Trigonal Cs2Mn2Pb2O7 from first principles

The starting structure is that of K2Pb2Ge2O7 (P-3), with Ge replaced by Mn, and K replaced by Cs.

Method
VASP relaxed the atoms and the lattice in PBE+U, with PBE PAW potentials (O, Mn_pv, Cs_sv, Pb_d), a 520 eV cutoff, Gaussian smearing of 0.05 eV, U = 3.9 eV on Mn d and 4×4×3 k-points along the computed cell's own vectors. r2SCAN was run once at that geometry, with no U, from the same starting spins. The spins are collinear and spin–orbit coupling is left out, so no moment has an orbital part. An atom's moment is the part within a sphere round it, so the atoms' moments needn't add up to the cell's. In a test, such moments on V to Ni lay typically 0.2 to 0.4 μB from measured ordered moments. In a test, a search of spin orders like the one below ended with antiparallel spins for three in four known antiferromagnets, and with parallel ones for seven in eight ferromagnets.

Computing times, on virtual CPUs of a shared server
Method | k-points | Work | Runs | Total CPU time
PBE+U (VASP) | 4×4×3 | 1 cell of 13 atoms, relaxed | 8 | 5.3 h
r2SCAN (VASP) | 4×4×3 | 1 cell of 13 atoms, fixed geometry | 1 | 25 min
A total includes any relaxation, mostly from another method's geometry, and further runs for band edges, spin states, other properties or references, whose cells and meshes can differ.

In a metal, r2SCAN tends to overstate moments. The PBE+U formation energy is against the pure elements, each relaxed by the same method but with no U on Mn. It includes the fitted corrections of Wang et al. (2021) that the Materials Project uses: −0.687 eV for each O and −1.668 eV for each Mn. In a test on known compounds, such values lay typically 0.05 eV per atom from measured enthalpies, and over 0.18 in one case of ten. It doesn't show whether the crystal is stable against other compounds.

Structure
The crystal is trigonal, P-3m1 (No. 164), with a = 6.066 Å, c = 8.784 Å. These and the sites are of the conventional cell, and the computed one has 13 atoms.

Element | Site | Position | Spin moment in PBE+U (μB) | Spin moment in r2SCAN (μB)
O | 6i | 0.3264, 0.1632, 0.2271 | −0.09 | −0.02
O | 1b | 0, 0, 1/2 | −0.15 | −0.04
Mn | 2c | 0, 0, 0.2900 | 3.21 | 2.86
Cs | 2d | 1/3, 2/3, 0.0983 | 0.00 | 0.00
Pb | 2d | 2/3, 1/3, 0.3805 | 0.03 | 0.04

Results
Property | Method and value
Net spin moment of the 13-atom cell | PBE+U gives 6.00 μB, r2SCAN gives 6.00 μB
Formation energy | PBE+U gives −1.651 eV/atom
Volume | PBE+U gives 21.53 Å³ per atom

In PBE+U the state given has parallel spins, and no gap or one of under 0.1 eV. Its spins started with sizes of 5 μB on Mn. The crystal was first relaxed from a start with parallel spins, and two other patterns of signs were then tried at that geometry. The first state is the one given. The nearest other had antiparallel spins that cancel, and lay 25 meV per atom of Mn above it. An order that wasn't tried may lie lower. The relaxation kept the symmetry of the atoms and their starting spins. Any distortions of under 0.02 Å were then averaged out. The crystal started in the space group P-3 and ended in P-3m1.